Relaxed structures: Cd3Sn2Se2Te3

In Cd3Sn2Se2Te3, every Cd atom was replaced by Mg, Eu or Hg. Each began in the structure of Cd3Sn2Se2Te3, and the atoms and the lattice relaxed within its symmetry.

Cd3Sn2Se2Te3 (C2/m), unstable to distortion according to a learned potential, relaxed in LDA (SIESTA):
{"group": "C2/m", "cell": {"a": 13.899, "b": 4.252, "c": 10.278, "beta": 119.94}, "sites": [["Cd", "2a", 0, 0, 0], ["Cd", "4i", 0.1914, 0, 0.8189], ["Se", "4i", 0.1031, 0.5, 0.9076], ["Sn", "4i", 0.0981, 0.5, 0.3853], ["Te", "2c", 0, 0, 0.5], ["Te", "4i", 0.2047, 0, 0.2796]]}

Hg3Sn2Se2Te3 (C2/m), unstable to distortion according to a learned potential, relaxed in LDA (SIESTA):
{"group": "C2/m", "cell": {"a": 13.941, "b": 4.26, "c": 10.263, "beta": 119.89}, "sites": [["Hg", "2a", 0, 0, 0], ["Hg", "4i", 0.1901, 0, 0.8157], ["Se", "4i", 0.1016, 0.5, 0.9073], ["Sn", "4i", 0.0971, 0.5, 0.3826], ["Te", "2c", 0, 0, 0.5], ["Te", "4i", 0.2054, 0, 0.2867]]}

Eu3Sn2Se2Te3 (C2/m), held on the lattice of Cd3Sn2Se2Te3, spin-polarized, relaxed in PBEsol (our DFT code):
{"group": "C2/m", "cell": {"a": 13.979, "b": 4.27, "c": 10.343, "beta": 120.24}, "sites": [["Eu", "2a", 0, 0, 0], ["Eu", "4i", 0.1933, 0, 0.8166], ["Se", "4i", 0.0981, 0.5, 0.9094], ["Sn", "4i", 0.0941, 0.5, 0.3854], ["Te", "2c", 0, 0, 0.5], ["Te", "4i", 0.2104, 0, 0.3032]]}
